Relaxed structures: WVSn2S8

A uniaxial stress strained WVSn2S8 along [010]. Positive strain is tensile. Indices refer to the conventional cell of the ordered crystal (C2/m). The atoms and the rest of the lattice relaxed, so that the only stress is the imposed one.

WVSn2S8 (C2/m), -0.75% uniaxial strain along [010], relaxed in PBEsol:
{"group": "C2/m", "cell": {"a": 12.301, "b": 7.532, "c": 6.552, "beta": 121.33}, "sites": [["S", "4i", 0.2201, 0.5, 0.2418], ["S", "4i", 0.2251, 0.5, 0.6984], ["S", "8j", 0.0028, 0.2693, 0.7562], ["Sn", "4e", 0.25, 0.25, 0], ["V", "2b", 0, 0.5, 0], ["W", "2d", 0, 0.5, 0.5]]}

WVSn2S8 (C2/m), +0.75% uniaxial strain along [010], relaxed in PBEsol:
{"group": "C2/m", "cell": {"a": 12.264, "b": 7.646, "c": 6.519, "beta": 121.26}, "sites": [["S", "4i", 0.2205, 0.5, 0.2417], ["S", "4i", 0.2255, 0.5, 0.6993], ["S", "8j", 0.0024, 0.2721, 0.756], ["Sn", "4e", 0.25, 0.25, 0], ["V", "2b", 0, 0.5, 0], ["W", "2d", 0, 0.5, 0.5]]}

WVSn2S8 (C2/m), +1.5% uniaxial strain along [010], relaxed in PBEsol:
{"group": "C2/m", "cell": {"a": 12.243, "b": 7.703, "c": 6.508, "beta": 121.25}, "sites": [["S", "4i", 0.2209, 0.5, 0.2415], ["S", "4i", 0.2259, 0.5, 0.7002], ["S", "8j", 0.0021, 0.2736, 0.7558], ["Sn", "4e", 0.25, 0.25, 0], ["V", "2b", 0, 0.5, 0], ["W", "2d", 0, 0.5, 0.5]]}

WVSn2S8 (C2/m), +1.5% uniaxial strain along [010], other dimensions held, relaxed in PBEsol:
{"group": "C2/m", "cell": {"a": 12.283, "b": 7.703, "c": 6.535, "beta": 121.29}, "sites": [["S", "4i", 0.2202, 0.5, 0.2402], ["S", "4i", 0.2253, 0.5, 0.7003], ["S", "8j", 0.0024, 0.2741, 0.756], ["Sn", "4e", 0.25, 0.25, 0], ["V", "2b", 0, 0.5, 0], ["W", "2d", 0, 0.5, 0.5]]}
